Relaxed structures: Sc2AlN3

A uniaxial stress strained Sc2AlN3 along [1-100]. Positive strain is tensile. Indices refer to the conventional cell of the ordered crystal (P-3m1). On the cubic axes of the simpler crystal in which Al and Sc aren't told apart, [1-100] is of the type <211>. The atoms and the rest of the lattice relaxed, so that the only stress is the imposed one.

Sc2AlN3 (P-3m1), +1% uniaxial strain along [1-100], relaxed in PBEsol (VASP):
{"group": "C2/m", "cell": {"a": 5.385, "b": 3.07, "c": 7.474, "beta": 90.22}, "sites": [["Al", "2a", 0, 0, 0], ["N", "2c", 0, 0, 0.5], ["N", "4i", 0.1647, 0.5, 0.1505], ["Sc", "4i", 0.1677, 0.5, 0.6751]]}

Sc2AlN3 (P-3m1), +2% uniaxial strain along [1-100], relaxed in PBEsol (VASP):
{"group": "C2/m", "cell": {"a": 5.438, "b": 3.062, "c": 7.465, "beta": 90.49}, "sites": [["Al", "2a", 0, 0, 0], ["N", "2c", 0, 0, 0.5], ["N", "4i", 0.1626, 0.5, 0.1507], ["Sc", "4i", 0.1687, 0.5, 0.6751]]}

Sc2AlN3 (P-3m1), +3% uniaxial strain along [1-100], relaxed in PBEsol (VASP):
{"group": "C2/m", "cell": {"a": 5.492, "b": 3.054, "c": 7.457, "beta": 90.8}, "sites": [["Al", "2a", 0, 0, 0], ["N", "2c", 0, 0, 0.5], ["N", "4i", 0.1603, 0.5, 0.1509], ["Sc", "4i", 0.1698, 0.5, 0.675]]}

Sc2AlN3 (P-3m1), +3% uniaxial strain along [1-100], other dimensions held, relaxed in PBEsol (VASP):
{"group": "C2/m", "cell": {"a": 5.491, "b": 3.078, "c": 7.485, "beta": 90.0}, "sites": [["Al", "2a", 0, 0, 0], ["N", "2c", 0, 0, 0.5], ["N", "4i", 0.1626, 0.5, 0.1509], ["Sc", "4i", 0.1686, 0.5, 0.675]]}
